Computed properties of Mo7RhNi2 (P3m1)

Mo7RhNi2 was built from Ru7PtNi2 (P3m1; itself made from Ru by substitution) by replacing Pt by Rh, then replacing Ru by Mo.

Method
The geometry is from PBEsol (our DFT code, 420 eV cutoff) under symmetry constraints. Values from the hybrid HSE06 (our DFT code) and the machine-learned potential PET-OMat-S follow a separate relaxation.

Computing times, on virtual CPUs of a shared AMD EPYC server
Method | k-points | One run
PBEsol (our DFT code) | 15×15×2 | 71 s on 1 CPU
r2SCAN (GPAW) | 15×15×2 | not given
v2-sregTM (VASP) | 15×15×2 | not given
HSE06 (our DFT code) | 14×14×2 | 48 s on 12 CPUs
PET-OMat-S | n/a | under 1 s on 1 CPU
One run is the wall time to compute the 10-atom cell from scratch, at fixed geometry with those k-points, plus any analysis of its bands, orbitals and charges, which differs between methods.

A machine-learned potential finds that this structure, once disturbed, distorts and gains at least 176 meV per atom. The properties listed below are for a state with no moment on Ni. HSE06 tends to make a metal's bands too wide and its moments too large, so a GGA is often nearer to measurement. The density of states is a broadened average over interpolated bands, and can be 20% or more from the value at the Fermi level itself.

Structure
The crystal is trigonal (P3m1). Its primitive cell in extended XYZ format, in Å:
10
Lattice="2.7121 0 0 -1.3561 2.3488 0 0 0 22.4724" pbc="T T T"
Ni 1.356 0.783 1.231
Ni 1.356 0.783 5.408
Mo 0 0 3.322
Mo 0 0 7.5
Mo 1.356 0.783 9.94
Mo 0 0 12.366
Mo 1.356 0.783 14.787
Mo 1.356 0.783 19.192
Mo 0 0 21.616
Rh 0 0 17.001

Properties
Property | PBEsol | HSE06 | PET-OMat-S
Formation energy (eV/atom) | 0.202 | 0.336 | 0.212
Volume per atom (Å³) | 14.32 | 14.39 | 14.79
Density of states at E_F (states/eV per atom) | 1.02 | 0.73 | n/a

It has no band gap in PBEsol, and the states at the Fermi level are mainly Mo d. It has none in HSE06 either.

Stability
At 0 K, PET-OMat-S finds it unstable, with imaginary vibration at the zone centre (down to 55i cm⁻¹). In PBEsol it is unstable against its elements.